Y3AuNiCuAl3 (P-6)

Y3AuNiCuAl3 was derived from Y3PdNiCuAl3 (P-6) by replacing Pd by Au.

Our DFT code relaxed the cell in r2SCAN, with our DFT code's soft PAW datasets, plane waves to 500 eV, Gaussian smearing of 0.1 eV. A copy was also relaxed with PBEsol (our DFT code).

Computing times, on virtual CPUs of a shared AMD EPYC server
Method | k-points | One run
r2SCAN (our DFT code) | 5×5×8 | 56 s on 1 CPU
PBEsol (our DFT code) | 5×5×8 | 36 s on 1 CPU
MS0 (VASP) | 5×5×8 | not given
MS2 (GPAW) | 5×5×8 | not given
HSE06 (our DFT code) | 5×5×8 | 53 s on 6 CPUs
One run is the wall time to compute the 9-atom cell from scratch, at fixed geometry with those k-points, plus any analysis of its bands, orbitals and charges, which differs between methods.

The properties listed below are for a state with no moment on Ni. The resistivity is only the part that phonons cause in a perfect, ordered crystal, by the Boltzmann equation with harmonic phonons and no thermal expansion. In tests, half of 74 compounds measured 1.1 to 2 times r2SCAN's value, or 1.2 to 2.1 times PBEsol's, in part from their defects. A quarter measured more, carbides often several times as much, and a few about a third less than was computed. Spin-orbit coupling is left out, and can matter with Au: in tests with Ta, W, Re, Ir and Pt, leaving it out put the resistivity 4 to 36% low. The mean over directions is the inverse of the mean conductivity, and is near a polycrystal's value.

Formation energy (eV/atom): r2SCAN gives −0.681, PBEsol gives −0.650
Volume per atom (Å³): r2SCAN gives 19.37, PBEsol gives 18.90
Resistivity from phonons at 300 K (mean over directions), in μΩ cm: r2SCAN gives 34.3, PBEsol gives 38.7
Bulk modulus (GPa): PBEsol gives 97

It has no band gap in r2SCAN. It has none in HSE06 either.

At 0 K, r2SCAN finds no imaginary vibration in a supercell of 108 atoms.

data_Y3AuNiCuAl3
_symmetry_space_group_name_H-M 'P-6'
_symmetry_Int_Tables_number 174
_cell_length_a 7.062
_cell_length_b 7.062
_cell_length_c 4.037
_cell_angle_alpha 90
_cell_angle_beta 90
_cell_angle_gamma 120
loop_
_atom_site_label
_atom_site_fract_x
_atom_site_fract_y
_atom_site_fract_z
Al1 0.2273 0.2245 0.5
Ni1 0 0 0
Cu1 0.6667 0.3333 0.5
Y1 0.4103 0.007 0
Au1 0.3333 0.6667 0.5